Relaxed structures: PtGe2

Biaxial strain was applied to PtGe2 in the (100) plane. Positive strain is tensile. The atoms and the rest of the lattice relaxed, so that the only stress is the imposed one.

PtGe2 (Pnnm), -1% biaxial strain in the (100) plane, relaxed in PBE (GPAW):
{"group": "Pnnm", "cell": {"a": 5.885, "b": 6.219, "c": 2.95}, "sites": [["Ge", "4g", 0.1684, 0.6268, 0], ["Pt", "2a", 0, 0, 0]]}

PtGe2 (Pnnm), -0.5% biaxial strain in the (100) plane, relaxed in PBE (GPAW):
{"group": "Pnnm", "cell": {"a": 5.858, "b": 6.25, "c": 2.965}, "sites": [["Ge", "4g", 0.1683, 0.6276, 0], ["Pt", "2a", 0, 0, 0]]}

PtGe2 (Pnnm), +0.5% biaxial strain in the (100) plane, relaxed in PBE (GPAW):
{"group": "Pnnm", "cell": {"a": 5.8, "b": 6.313, "c": 2.995}, "sites": [["Ge", "4g", 0.168, 0.6292, 0], ["Pt", "2a", 0, 0, 0]]}

PtGe2 (Pnnm), +1% biaxial strain in the (100) plane, relaxed in PBE (GPAW):
{"group": "Pnnm", "cell": {"a": 5.768, "b": 6.344, "c": 3.009}, "sites": [["Ge", "4g", 0.1678, 0.6301, 0], ["Pt", "2a", 0, 0, 0]]}

PtGe2 (Pnnm), +1% biaxial strain in the (100) plane, other dimensions held, relaxed in PBE (GPAW):
{"group": "Pnnm", "cell": {"a": 5.83, "b": 6.344, "c": 3.009}, "sites": [["Ge", "4g", 0.1687, 0.6292, 0], ["Pt", "2a", 0, 0, 0]]}
